Crystal record: Pb2Hg2S3Te (R3m)

This crystal was built from Pb2Cd2S3Te (R3m; itself made from CdS by substitution) by replacing Cd by Hg.

The geometry is from HSE06 (VASP, 450 eV cutoff) under symmetry constraints. Single-point runs followed with MS1 (VASP). Values from r2SCAN (VASP) and the machine-learned potential SevenNet-l3i5 follow a separate relaxation.

Computing times, on virtual CPUs of a shared Intel Xeon server
Method | k-points | One run
HSE06 (VASP) | 3×3×3 | 5.3 min on 8 CPUs
r2SCAN (VASP) | 7×7×7 | 6.2 min on 6 CPUs
MS1 (VASP) | 7×7×7 | 5.3 min on 4 CPUs
SevenNet-l3i5 | n/a | under 1 s on 1 CPU
One run is the wall time to compute the 8-atom cell from scratch, at fixed geometry with those k-points, plus any analysis of its bands, orbitals and charges, which differs between methods. Semilocal runs correct the energies, forces and stresses of HSE06 (VASP) for a coarse k-mesh, and a single run's time leaves them out.

A machine-learned potential finds that this structure, once disturbed, distorts and gains at least 71 meV per atom. Spin-orbit coupling is left out of the properties listed below, though the crystal holds Hg, Pb and Te. The formation energy's elemental references include the S8 molecule. MS1 is a meta-GGA “made simple”, with one fitted parameter. MS1 typically makes a semiconductor's gap 0.6 eV too narrow. The HSE06 k-mesh is coarse, which can put its gap about 0.1 eV off.

data_Pb2Hg2S3Te
_symmetry_space_group_name_H-M 'R3m'
_symmetry_Int_Tables_number 160
_cell_length_a 4.258
_cell_length_b 4.258
_cell_length_c 49.815
_cell_angle_alpha 90
_cell_angle_beta 90
_cell_angle_gamma 120
loop_
_atom_site_label
_atom_site_fract_x
_atom_site_fract_y
_atom_site_fract_z
S1 0 0 0.0478
S2 0 0 0.5781
S3 0 0 0.3132
Hg1 0 0 0.9916
Hg2 0 0 0.2577
Te1 0 0 0.8102
Pb1 0 0 0.7396
Pb2 0 0 0.5118

Hg has 4 S at 2.53 to 2.80 Å.

Property | Method and value
Band gap (eV) | HSE06 gives 0.93, r2SCAN gives 0.49, MS1 gives 0.44
Formation energy (eV/atom) | HSE06 gives −0.246, r2SCAN gives −0.265, SevenNet-l3i5 gives −0.215
Volume per atom (Å³) | HSE06 gives 32.59, r2SCAN gives 32.53, SevenNet-l3i5 gives 33.37
Harmonic-mean electron mass (m_e) | r2SCAN gives 0.142
Harmonic-mean hole mass (m_e) | r2SCAN gives 0.78

In HSE06 the gap is indirect. mBJ in the program VASP has no result, as it failed a test of convergence.

At 0 K, SevenNet-l3i5 finds a vibration that is very soft or unstable.